Relaxed structures: La3AlN

In La3AlN, one Al atom in 8 was replaced by Ga or Ge. All runs used one cell of 40 atoms, in which the atoms and the lattice relaxed.

La3AlN (Pm-3m), relaxed in r2SCAN:
{"group": "Pm-3m", "cell": {"a": 5.101}, "sites": [["Al", "1a", 0, 0, 0], ["La", "3c", 0, 0.5, 0.5], ["N", "1b", 0.5, 0.5, 0.5]]}

La3AlN (Pm-3m), relaxed in r2SCAN+SOC:
{"group": "Pm-3m", "cell": {"a": 5.101}, "sites": [["Al", "1a", 0, 0, 0], ["La", "3c", 0, 0.5, 0.5], ["N", "1b", 0.5, 0.5, 0.5]]}

La3AlN (Pm-3m), relaxed in HISS:
{"group": "Pm-3m", "cell": {"a": 5.103}, "sites": [["Al", "1a", 0, 0, 0], ["La", "3c", 0, 0.5, 0.5], ["N", "1b", 0.5, 0.5, 0.5]]}

La3AlN (Pm-3m), relaxed in HSE06:
{"group": "Pm-3m", "cell": {"a": 5.096}, "sites": [["Al", "1a", 0, 0, 0], ["La", "3c", 0, 0.5, 0.5], ["N", "1b", 0.5, 0.5, 0.5]]}

Ga substituting for Al in La3AlN (Pm-3m), 1 in 8, relaxed in r2SCAN:
{"group": "Pm-3m", "cell": {"a": 10.195}, "sites": [["Al", "1b", 0.5, 0.5, 0.5], ["Al", "3c", 0, 0.5, 0.5], ["Al", "3d", 0, 0, 0.5], ["Ga", "1a", 0, 0, 0], ["La", "12i", 0, 0.2496, 0.2496], ["La", "12j", 0.2497, 0.2497, 0.5], ["N", "8g", 0.2498, 0.2498, 0.2498]]}

Ga substituting for Al in La3AlN (Pm-3m), 1 in 8, relaxed in PBEsol:
{"group": "Pm-3m", "cell": {"a": 10.049}, "sites": [["Al", "1b", 0.5, 0.5, 0.5], ["Al", "3c", 0, 0.5, 0.5], ["Al", "3d", 0, 0, 0.5], ["Ga", "1a", 0, 0, 0], ["La", "12i", 0, 0.2494, 0.2494], ["La", "12j", 0.2498, 0.2498, 0.5], ["N", "8g", 0.2498, 0.2498, 0.2498]]}

Ga substituting for Al in La3AlN (Pm-3m), 1 in 8, relaxed in r2SCAN+SOC:
{"group": "Pm-3m", "cell": {"a": 10.195}, "sites": [["Al", "1b", 0.5, 0.5, 0.5], ["Al", "3c", 0, 0.5, 0.5], ["Al", "3d", 0, 0, 0.5], ["Ga", "1a", 0, 0, 0], ["La", "12i", 0, 0.2496, 0.2496], ["La", "12j", 0.2497, 0.2497, 0.5], ["N", "8g", 0.2498, 0.2498, 0.2498]]}

Ga substituting for Al in La3AlN (Pm-3m), 1 in 8, relaxed in HISS:
{"group": "Pm-3m", "cell": {"a": 10.198}, "sites": [["Al", "1b", 0.5, 0.5, 0.5], ["Al", "3c", 0, 0.5, 0.5], ["Al", "3d", 0, 0, 0.5], ["Ga", "1a", 0, 0, 0], ["La", "12i", 0, 0.2497, 0.2497], ["La", "12j", 0.2497, 0.2497, 0.5], ["N", "8g", 0.2498, 0.2498, 0.2498]]}

Ga substituting for Al in La3AlN (Pm-3m), 1 in 8, relaxed in HSE06:
{"group": "Pm-3m", "cell": {"a": 10.185}, "sites": [["Al", "1b", 0.5, 0.5, 0.5], ["Al", "3c", 0, 0.5, 0.5], ["Al", "3d", 0, 0, 0.5], ["Ga", "1a", 0, 0, 0], ["La", "12i", 0, 0.2497, 0.2497], ["La", "12j", 0.2497, 0.2497, 0.5], ["N", "8g", 0.2498, 0.2498, 0.2498]]}

Ge substituting for Al in La3AlN (Pm-3m), 1 in 8, relaxed in r2SCAN:
{"group": "Pm-3m", "cell": {"a": 10.183}, "sites": [["Al", "1b", 0.5, 0.5, 0.5], ["Al", "3c", 0, 0.5, 0.5], ["Al", "3d", 0, 0, 0.5], ["Ge", "1a", 0, 0, 0], ["La", "12i", 0, 0.2485, 0.2485], ["La", "12j", 0.2502, 0.2502, 0.5], ["N", "8g", 0.2496, 0.2496, 0.2496]]}

Ge substituting for Al in La3AlN (Pm-3m), 1 in 8, relaxed in PBEsol:
{"group": "Pm-3m", "cell": {"a": 10.039}, "sites": [["Al", "1b", 0.5, 0.5, 0.5], ["Al", "3c", 0, 0.5, 0.5], ["Al", "3d", 0, 0, 0.5], ["Ge", "1a", 0, 0, 0], ["La", "12i", 0, 0.2477, 0.2477], ["La", "12j", 0.2504, 0.2504, 0.5], ["N", "8g", 0.2498, 0.2498, 0.2498]]}

Ge substituting for Al in La3AlN (Pm-3m), 1 in 8, relaxed in r2SCAN+SOC:
{"group": "Pm-3m", "cell": {"a": 10.183}, "sites": [["Al", "1b", 0.5, 0.5, 0.5], ["Al", "3c", 0, 0.5, 0.5], ["Al", "3d", 0, 0, 0.5], ["Ge", "1a", 0, 0, 0], ["La", "12i", 0, 0.2485, 0.2485], ["La", "12j", 0.2502, 0.2502, 0.5], ["N", "8g", 0.2496, 0.2496, 0.2496]]}

Ge substituting for Al in La3AlN (Pm-3m), 1 in 8, relaxed in HISS:
{"group": "Pm-3m", "cell": {"a": 10.182}, "sites": [["Al", "1b", 0.5, 0.5, 0.5], ["Al", "3c", 0, 0.5, 0.5], ["Al", "3d", 0, 0, 0.5], ["Ge", "1a", 0, 0, 0], ["La", "12i", 0, 0.2485, 0.2485], ["La", "12j", 0.2503, 0.2503, 0.5], ["N", "8g", 0.2496, 0.2496, 0.2496]]}

Ge substituting for Al in La3AlN (Pm-3m), 1 in 8, relaxed in HSE06:
{"group": "Pm-3m", "cell": {"a": 10.172}, "sites": [["Al", "1b", 0.5, 0.5, 0.5], ["Al", "3c", 0, 0.5, 0.5], ["Al", "3d", 0, 0, 0.5], ["Ge", "1a", 0, 0, 0], ["La", "12i", 0, 0.2482, 0.2482], ["La", "12j", 0.2504, 0.2504, 0.5], ["N", "8g", 0.2497, 0.2497, 0.2497]]}
